Relaxed structures: NbAu4Ag

Films of NbAu4Ag with (110) faces were cut to different thicknesses. Each has the bulk's composition, and bare surfaces. The in-plane lattice was held at the bulk's, and all atoms relaxed.

The (110) surface of NbAu4Ag (P4/mmm), 4.1 Å film, relaxed in r2SCAN:
12
Lattice="12.1491 0 0 0 4.1524 0 0 0 15.0374" pbc="T T F"
Au 1.983 0 6.43
Au 10.166 0 6.43
Ag 6.075 0 6.513
Au 4.025 2.076 6.507
Au 8.124 2.076 6.507
Nb 0 2.076 6.637
Nb 0 0 8.4
Au 4.025 0 8.531
Au 8.124 0 8.531
Ag 6.075 2.076 8.524
Au 1.983 2.076 8.607
Au 10.166 2.076 8.607

The (110) surface of NbAu4Ag (P4/mmm), 4.1 Å film, relaxed in PBEsol:
12
Lattice="12.2267 0 0 0 4.0747 0 0 0 15.0374" pbc="T T F"
Au 1.992 0 6.469
Ag 6.113 0 6.533
Au 10.235 0 6.469
Au 4.049 2.037 6.534
Au 8.177 2.037 6.534
Nb 0 2.037 6.627
Nb 0 0 8.41
Au 4.049 0 8.504
Au 8.177 0 8.504
Ag 6.113 2.037 8.504
Au 1.992 2.037 8.569
Au 10.235 2.037 8.569

The (110) surface of NbAu4Ag (P4/mmm), 6.1 Å film, relaxed in r2SCAN:
18
Lattice="12.1491 0 0 0 4.1524 0 0 0 17.0747" pbc="T T F"
Au 1.954 0 6.443
Au 10.195 0 6.443
Ag 6.075 0 6.455
Au 4.005 2.076 6.497
Au 8.144 2.076 6.497
Nb 0 2.076 6.718
Nb 0 0 8.537
Au 4.113 0 8.537
Au 8.036 0 8.537
Au 2.043 2.076 8.537
Ag 6.075 2.076 8.537
Au 10.106 2.076 8.537
Nb 0 2.076 10.357
Au 1.954 0 10.631
Ag 6.075 0 10.62
Au 10.195 0 10.631
Au 4.005 2.076 10.577
Au 8.144 2.076 10.577

The (110) surface of NbAu4Ag (P4/mmm), 6.1 Å film, relaxed in PBEsol:
18
Lattice="12.2267 0 0 0 4.0747 0 0 0 17.0747" pbc="T T F"
Au 1.975 0 6.482
Ag 6.113 0 6.505
Au 10.252 0 6.482
Au 4.03 2.037 6.547
Au 8.197 2.037 6.547
Nb 0 2.037 6.708
Nb 0 0 8.537
Au 4.123 0 8.537
Au 8.104 0 8.537
Au 2.027 2.037 8.537
Ag 6.113 2.037 8.537
Au 10.2 2.037 8.537
Nb 0 2.037 10.367
Au 4.03 2.037 10.528
Au 8.197 2.037 10.528
Au 1.975 0 10.593
Ag 6.113 0 10.57
Au 10.252 0 10.593

The (110) surface of NbAu4Ag (P4/mmm), 8.1 Å film, relaxed in r2SCAN:
24
Lattice="12.1491 0 0 0 4.1524 0 0 0 19.1121" pbc="T T F"
Au 1.947 0 6.411
Ag 6.075 0 6.409
Au 10.202 0 6.411
Au 3.992 2.076 6.475
Au 8.157 2.076 6.475
Nb 0 2.076 6.628
Nb 0 0 8.496
Au 4.105 0 8.515
Au 8.044 0 8.515
Ag 6.075 2.076 8.454
Au 2.006 2.076 8.564
Au 10.143 2.076 8.564
Au 2.006 0 10.548
Au 10.143 0 10.548
Nb 0 2.076 10.616
Au 4.105 2.076 10.597
Au 8.044 2.076 10.597
Ag 6.075 0 10.658
Nb 0 0 12.484
Au 3.992 0 12.637
Au 8.157 0 12.637
Au 1.947 2.076 12.701
Ag 6.075 2.076 12.703
Au 10.202 2.076 12.701

The (110) surface of NbAu4Ag (P4/mmm), 8.1 Å film, relaxed in PBEsol:
24
Lattice="12.2267 0 0 0 4.0747 0 0 0 19.1121" pbc="T T F"
Au 1.971 0 6.48
Ag 6.113 0 6.472
Au 10.256 0 6.48
Au 4.025 2.037 6.538
Au 8.202 2.037 6.538
Nb 0 2.037 6.661
Nb 0 0 8.529
Au 4.121 0 8.534
Au 8.105 0 8.534
Ag 6.113 2.037 8.485
Au 2.012 2.037 8.565
Au 10.215 2.037 8.565
Au 2.012 0 10.547
Au 10.215 0 10.547
Ag 6.113 0 10.627
Nb 0 2.037 10.583
Au 4.121 2.037 10.578
Au 8.105 2.037 10.578
Nb 0 0 12.451
Au 4.025 0 12.574
Au 8.202 0 12.574
Au 1.971 2.037 12.632
Ag 6.113 2.037 12.64
Au 10.256 2.037 12.632
